Relaxed structures: LaY3O6

In LaY3O6, one Y atom in 12 (site 1 of 3) was replaced by Ca, Zr or Lu. All runs used one cell of 40 atoms, in which the atoms and the lattice relaxed.

LaY3O6 (P3m1), relaxed in r2SCAN+D3(BJ)-ATM:
{"group": "P3m1", "cell": {"a": 3.725, "c": 11.783}, "sites": [["La", "1b", "1/3", "2/3", 0.3803], ["O", "1a", 0, 0, 0.509], ["O", "1a", 0, 0, 0.9938], ["O", "1b", "1/3", "2/3", 0.1636], ["O", "1b", "1/3", "2/3", 0.6813], ["O", "1c", "2/3", "1/3", 0.3125], ["O", "1c", "2/3", "1/3", 0.8265], ["Y", "1b", "1/3", "2/3", 0.8785], ["Y", "1c", "2/3", "1/3", 0.1187], ["Y", "1c", "2/3", "1/3", 0.6359]]}

Ca substituting for Y (site 1 of 3) in LaY3O6 (P3m1), 1 in 12, spin-polarized, relaxed in r2SCAN:
{"group": "P3m1", "cell": {"a": 7.491, "c": 11.791}, "sites": [["Ca", "1a", 0, 0, 0.3636], ["La", "1b", "1/3", "2/3", 0.6188], ["La", "3d", 0.3332, 0.1666, 0.6182], ["O", "1a", 0, 0, 0.157], ["O", "1a", 0, 0, 0.6876], ["O", "1b", "1/3", "2/3", 0.3155], ["O", "1b", "1/3", "2/3", 0.8377], ["O", "1c", "2/3", "1/3", 0.0053], ["O", "1c", "2/3", "1/3", 0.4954], ["O", "3d", 0.0002, 0.5001, 0.1713], ["O", "3d", 0.1737, 0.3475, 0.4963], ["O", "3d", 0.1741, 0.3482, 0.003], ["O", "3d", 0.3308, 0.1654, 0.8395], ["O", "3d", 0.3401, 0.1701, 0.3171], ["O", "3d", 0.5014, 0.0028, 0.6905], ["Y", "1a", 0, 0, 0.8814], ["Y", "1b", "1/3", "2/3", 0.1199], ["Y", "3d", 0.0013, 0.5007, 0.3636], ["Y", "3d", 0.3379, 0.1689, 0.1245], ["Y", "3d", 0.502, 0.0039, 0.8819]]}

Ca substituting for Y (site 1 of 3) in LaY3O6 (P3m1), 1 in 12, spin-polarized, relaxed in PBEsol:
{"group": "P3m1", "cell": {"a": 7.443, "c": 11.668}, "sites": [["Ca", "1a", 0, 0, 0.3633], ["La", "1b", "1/3", "2/3", 0.6208], ["La", "3d", 0.3332, 0.1666, 0.6173], ["O", "1a", 0, 0, 0.161], ["O", "1a", 0, 0, 0.6875], ["O", "1b", "1/3", "2/3", 0.3157], ["O", "1b", "1/3", "2/3", 0.8345], ["O", "1c", "2/3", "1/3", 0.0058], ["O", "1c", "2/3", "1/3", 0.4959], ["O", "3d", 0.0007, 0.5004, 0.1714], ["O", "3d", 0.1721, 0.3443, 0.0034], ["O", "3d", 0.1739, 0.3479, 0.4969], ["O", "3d", 0.3313, 0.1657, 0.8385], ["O", "3d", 0.3407, 0.1704, 0.3182], ["O", "3d", 0.5024, 0.0048, 0.6896], ["Y", "1a", 0, 0, 0.8814], ["Y", "1b", "1/3", "2/3", 0.1197], ["Y", "3d", 0.0015, 0.5007, 0.3643], ["Y", "3d", 0.336, 0.168, 0.1239], ["Y", "3d", 0.5005, 0.001, 0.8814]]}

Ca substituting for Y (site 1 of 3) in LaY3O6 (P3m1), 1 in 12, spin-polarized, relaxed in r2SCAN+D3(BJ)-ATM:
{"group": "P3m1", "cell": {"a": 7.479, "c": 11.739}, "sites": [["Ca", "1a", 0, 0, 0.3638], ["La", "1b", "1/3", "2/3", 0.6187], ["La", "3d", 0.3332, 0.1666, 0.618], ["O", "1a", 0, 0, 0.1569], ["O", "1a", 0, 0, 0.6875], ["O", "1b", "1/3", "2/3", 0.3157], ["O", "1b", "1/3", "2/3", 0.8379], ["O", "1c", "2/3", "1/3", 0.0051], ["O", "1c", "2/3", "1/3", 0.4953], ["O", "3d", 0.0002, 0.5001, 0.1711], ["O", "3d", 0.1737, 0.3474, 0.4961], ["O", "3d", 0.1739, 0.3477, 0.003], ["O", "3d", 0.3308, 0.1654, 0.8394], ["O", "3d", 0.3399, 0.17, 0.3174], ["O", "3d", 0.5013, 0.0027, 0.6905], ["Y", "1a", 0, 0, 0.8819], ["Y", "1b", "1/3", "2/3", 0.1198], ["Y", "3d", 0.0013, 0.5006, 0.3638], ["Y", "3d", 0.3376, 0.1688, 0.1243], ["Y", "3d", 0.5021, 0.0042, 0.8823]]}

Zr substituting for Y (site 1 of 3) in LaY3O6 (P3m1), 1 in 12, spin-polarized, relaxed in r2SCAN:
{"group": "P3m1", "cell": {"a": 7.437, "c": 11.804}, "sites": [["La", "1b", "1/3", "2/3", 0.6172], ["La", "3d", 0.3325, 0.1663, 0.6178], ["O", "1a", 0, 0, 0.1821], ["O", "1a", 0, 0, 0.6876], ["O", "1b", "1/3", "2/3", 0.3225], ["O", "1b", "1/3", "2/3", 0.842], ["O", "1c", "2/3", "1/3", 0.0066], ["O", "1c", "2/3", "1/3", 0.4836], ["O", "3d", 0, 0.5, 0.1749], ["O", "3d", 0.0056, 0.5028, 0.687], ["O", "3d", 0.1578, 0.3155, 0.4861], ["O", "3d", 0.1622, 0.3244, 0.0094], ["O", "3d", 0.3203, 0.1601, 0.3205], ["O", "3d", 0.3344, 0.1672, 0.8355], ["Y", "1a", 0, 0, 0.8804], ["Y", "1b", "1/3", "2/3", 0.1237], ["Y", "3d", 0.3316, 0.1658, 0.1219], ["Y", "3d", 0.501, 0.0019, 0.8803], ["Y", "3d", 0.5012, 0.0024, 0.364], ["Zr", "1a", 0, 0, 0.3624]]}

Zr substituting for Y (site 1 of 3) in LaY3O6 (P3m1), 1 in 12, spin-polarized, relaxed in PBEsol:
{"group": "P3m1", "cell": {"a": 7.402, "c": 11.651}, "sites": [["La", "1b", "1/3", "2/3", 0.616], ["La", "3d", 0.332, 0.166, 0.6178], ["O", "1a", 0, 0, 0.181], ["O", "1a", 0, 0, 0.6883], ["O", "1b", "1/3", "2/3", 0.3251], ["O", "1b", "1/3", "2/3", 0.8395], ["O", "1c", "2/3", "1/3", 0.0074], ["O", "1c", "2/3", "1/3", 0.4842], ["O", "3d", 0.001, 0.5005, 0.175], ["O", "3d", 0.0055, 0.5027, 0.686], ["O", "3d", 0.1568, 0.3136, 0.487], ["O", "3d", 0.1626, 0.3253, 0.0087], ["O", "3d", 0.3187, 0.1593, 0.3211], ["O", "3d", 0.3348, 0.1674, 0.8352], ["Y", "1a", 0, 0, 0.8809], ["Y", "1b", "1/3", "2/3", 0.1244], ["Y", "3d", 0.3329, 0.1665, 0.1216], ["Y", "3d", 0.5005, 0.001, 0.8801], ["Y", "3d", 0.5017, 0.0034, 0.3648], ["Zr", "1a", 0, 0, 0.3615]]}

Zr substituting for Y (site 1 of 3) in LaY3O6 (P3m1), 1 in 12, spin-polarized, relaxed in r2SCAN+D3(BJ)-ATM:
{"group": "P3m1", "cell": {"a": 7.423, "c": 11.764}, "sites": [["La", "1b", "1/3", "2/3", 0.6164], ["La", "3d", 0.3324, 0.1662, 0.6176], ["O", "1a", 0, 0, 0.1823], ["O", "1a", 0, 0, 0.6878], ["O", "1b", "1/3", "2/3", 0.3232], ["O", "1b", "1/3", "2/3", 0.842], ["O", "1c", "2/3", "1/3", 0.0067], ["O", "1c", "2/3", "1/3", 0.4834], ["O", "3d", 0.0001, 0.5, 0.1749], ["O", "3d", 0.0054, 0.5027, 0.6872], ["O", "3d", 0.1567, 0.3135, 0.4852], ["O", "3d", 0.1625, 0.325, 0.0093], ["O", "3d", 0.3221, 0.161, 0.3197], ["O", "3d", 0.3344, 0.1672, 0.8356], ["Y", "1a", 0, 0, 0.8806], ["Y", "1b", "1/3", "2/3", 0.1233], ["Y", "3d", 0.3311, 0.1655, 0.1218], ["Y", "3d", 0.5009, 0.0017, 0.8808], ["Y", "3d", 0.5012, 0.0024, 0.3645], ["Zr", "1a", 0, 0, 0.3641]]}

Lu substituting for Y (site 1 of 3) in LaY3O6 (P3m1), 1 in 12, relaxed in r2SCAN:
{"group": "P3m1", "cell": {"a": 7.45, "c": 11.825}, "sites": [["La", "1b", "1/3", "2/3", 0.6199], ["La", "3d", 0.3324, 0.1662, 0.6183], ["Lu", "1a", 0, 0, 0.3607], ["O", "1a", 0, 0, 0.1754], ["O", "1a", 0, 0, 0.6874], ["O", "1b", "1/3", "2/3", 0.3185], ["O", "1b", "1/3", "2/3", 0.8366], ["O", "1c", "2/3", "1/3", 0.006], ["O", "1c", "2/3", "1/3", 0.489], ["O", "3d", 0.1664, 0.3327, 0.0073], ["O", "3d", 0.1669, 0.3339, 0.4912], ["O", "3d", 0.3284, 0.1642, 0.3198], ["O", "3d", 0.3331, 0.1665, 0.8362], ["O", "3d", 0.5004, 0.0008, 0.6871], ["O", "3d", 0.5006, 0.0011, 0.1745], ["Y", "1a", 0, 0, 0.8807], ["Y", "1b", "1/3", "2/3", 0.1219], ["Y", "3d", 0.0001, 0.5001, 0.3643], ["Y", "3d", 0.3328, 0.1664, 0.122], ["Y", "3d", 0.5004, 0.0007, 0.8806]]}

Lu substituting for Y (site 1 of 3) in LaY3O6 (P3m1), 1 in 12, relaxed in PBEsol:
{"group": "P3m1", "cell": {"a": 7.41, "c": 11.684}, "sites": [["La", "1b", "1/3", "2/3", 0.6196], ["La", "3d", 0.3324, 0.1662, 0.6182], ["Lu", "1a", 0, 0, 0.3616], ["O", "1a", 0, 0, 0.1751], ["O", "1a", 0, 0, 0.6873], ["O", "1b", "1/3", "2/3", 0.3189], ["O", "1b", "1/3", "2/3", 0.836], ["O", "1c", "2/3", "1/3", 0.0059], ["O", "1c", "2/3", "1/3", 0.4898], ["O", "3d", 0.1664, 0.3327, 0.0071], ["O", "3d", 0.1668, 0.3337, 0.4919], ["O", "3d", 0.3289, 0.1644, 0.3201], ["O", "3d", 0.3331, 0.1665, 0.8356], ["O", "3d", 0.5003, 0.0007, 0.6869], ["O", "3d", 0.5005, 0.001, 0.1743], ["Y", "1a", 0, 0, 0.8806], ["Y", "1b", "1/3", "2/3", 0.1216], ["Y", "3d", 0.0001, 0.5, 0.3648], ["Y", "3d", 0.3328, 0.1664, 0.1216], ["Y", "3d", 0.5003, 0.0007, 0.8805]]}

Lu substituting for Y (site 1 of 3) in LaY3O6 (P3m1), 1 in 12, relaxed in r2SCAN+D3(BJ)-ATM:
{"group": "P3m1", "cell": {"a": 7.439, "c": 11.774}, "sites": [["La", "1b", "1/3", "2/3", 0.6198], ["La", "3d", 0.3324, 0.1662, 0.6182], ["Lu", "1a", 0, 0, 0.3611], ["O", "1a", 0, 0, 0.1752], ["O", "1a", 0, 0, 0.6875], ["O", "1b", "1/3", "2/3", 0.3186], ["O", "1b", "1/3", "2/3", 0.8367], ["O", "1c", "2/3", "1/3", 0.006], ["O", "1c", "2/3", "1/3", 0.489], ["O", "3d", 0.1664, 0.3327, 0.0072], ["O", "3d", 0.1668, 0.3336, 0.491], ["O", "3d", 0.3285, 0.1642, 0.3199], ["O", "3d", 0.3331, 0.1665, 0.8363], ["O", "3d", 0.5004, 0.0007, 0.6871], ["O", "3d", 0.5005, 0.0011, 0.1743], ["Y", "1a", 0, 0, 0.881], ["Y", "1b", "1/3", "2/3", 0.1217], ["Y", "3d", 0.0001, 0.5, 0.3645], ["Y", "3d", 0.3328, 0.1664, 0.1218], ["Y", "3d", 0.5004, 0.0007, 0.8809]]}
